Relaxed structures: Pb2STe

In Pb2STe, every Pb atom was replaced by Ge, Cd, Sn or Hg. Each began in the structure of Pb2STe, and the atoms and the lattice relaxed within its symmetry.

Pb2STe (R-3m), relaxed in LDA (GPAW):
{"group": "R-3m", "cell": {"a": 4.314, "c": 21.066}, "sites": [["Pb", "6c", 0, 0, 0.2588], ["S", "3a", 0, 0, 0], ["Te", "3b", 0, 0, 0.5]]}

Ge2STe (R-3m), unstable to distortion according to a learned potential, relaxed in PBE (SIESTA):
{"group": "R-3m", "cell": {"a": 4.085, "c": 19.904}, "sites": [["Ge", "6c", 0, 0, 0.2588], ["S", "3a", 0, 0, 0], ["Te", "3b", 0, 0, 0.5]]}

Cd2STe (R-3m), unstable to distortion according to a learned potential, relaxed in PBE (SIESTA):
{"group": "R-3m", "cell": {"a": 4.065, "c": 20.368}, "sites": [["Cd", "6c", 0, 0, 0.2594], ["S", "3a", 0, 0, 0], ["Te", "3b", 0, 0, 0.5]]}

Sn2STe (R-3m), relaxed in PBE (SIESTA):
{"group": "R-3m", "cell": {"a": 4.359, "c": 21.204}, "sites": [["S", "3a", 0, 0, 0], ["Sn", "6c", 0, 0, 0.2588], ["Te", "3b", 0, 0, 0.5]]}

Hg2STe (R-3m), unstable to distortion according to a learned potential, relaxed in LDA (GPAW):
{"group": "R-3m", "cell": {"a": 3.998, "c": 19.93}, "sites": [["Hg", "6c", 0, 0, 0.2581], ["S", "3a", 0, 0, 0], ["Te", "3b", 0, 0, 0.5]]}

Hg2STe (R-3m), unstable to distortion according to a learned potential, relaxed in PBE (SIESTA):
{"group": "R-3m", "cell": {"a": 4.092, "c": 20.102}, "sites": [["Hg", "6c", 0, 0, 0.2594], ["S", "3a", 0, 0, 0], ["Te", "3b", 0, 0, 0.5]]}

Hg2STe (R-3m), held on the lattice of Pb2STe, relaxed in PBEsol (VASP):
{"group": "R-3m", "cell": {"a": 4.362, "c": 21.341}, "sites": [["Hg", "6c", 0, 0, 0.258], ["S", "3a", 0, 0, 0], ["Te", "3b", 0, 0, 0.5]]}

Hg2STe (R-3m), held on the lattice of Pb2STe, relaxed in PBE (SIESTA):
{"group": "R-3m", "cell": {"a": 4.455, "c": 21.826}, "sites": [["Hg", "6c", 0, 0, 0.2597], ["S", "3a", 0, 0, 0], ["Te", "3b", 0, 0, 0.5]]}
